Crystal record: Be2GeSiSb4 (I-4)

Be2GeSiSb4 was derived from Be2GeSiAs4 (I-4) by replacing As by Sb.

How was it computed?
VASP relaxed the cell in r2SCAN, with PBE PAW potentials (Be, Si, Ge_d, Sb), a 500 eV cutoff, Gaussian smearing of 0.1 eV. That geometry also served for the hybrid HSE06 (VASP) and TASK (GPAW). A copy was also relaxed with PBEsol (GPAW).

Computing times, on virtual CPUs of a shared Intel Xeon server
Method | k-points | One run
r2SCAN (VASP) | 9×9×9 | not given
r2SCAN (GPAW) | 9×9×9 | 7.2 min on 8 CPUs
PBEsol (GPAW) | 9×9×9 | 5.1 min on 6 CPUs
SCAN (VASP) | 9×9×9 | not given
TASK (GPAW) | 9×9×9 | 6.2 min on 8 CPUs
r2SCANh (VASP) | 5×5×5 | not given
HSE06 (VASP) | 8×8×8 | not given
One run is the wall time to compute the 8-atom cell from scratch, at fixed geometry with those k-points, plus any analysis of its bands, orbitals and charges, which differs between methods. HSE06 (VASP) takes its exact exchange from every second k-point along each axis.

Spin-orbit coupling is left out of the properties listed below, though the crystal holds Sb. TASK is a meta-GGA for band gaps, whose exchange depends strongly on the kinetic energy density, with LDA correlation.

What does the calculation predict?
Property | Method and value
Band gap (eV) | r2SCAN gives 0.18, HSE06 gives 0.53, PBEsol gives 0.00, TASK gives 0.48
Formation energy (eV/atom) | r2SCAN gives 0.024, PBEsol gives 0.067
Volume per atom (Å³) | r2SCAN gives 25.07, PBEsol gives 24.49
Harmonic-mean electron mass (m_e) | TASK gives 0.268
Harmonic-mean hole mass (m_e) | TASK gives 0.15

What is known of its stability?
In r2SCAN it is unstable against its elements.

Where are the atoms?
data_Be2GeSiSb4
_symmetry_space_group_name_H-M 'I-4'
_symmetry_Int_Tables_number 82
_cell_length_a 5.849
_cell_length_b 5.849
_cell_length_c 11.725
_cell_angle_alpha 90
_cell_angle_beta 90
_cell_angle_gamma 90
loop_
_atom_site_label
_atom_site_fract_x
_atom_site_fract_y
_atom_site_fract_z
Be1 0 0 0
Be2 0 0.5 0.25
Si1 0.5 0 0.25
Ge1 0 0 0.5
Sb1 0.2543 0.2755 0.3734

Be has 4 Sb at 2.45 to 2.46 Å; Si has 4 Sb at 2.60 Å; Ge has 4 Sb at 2.65 Å.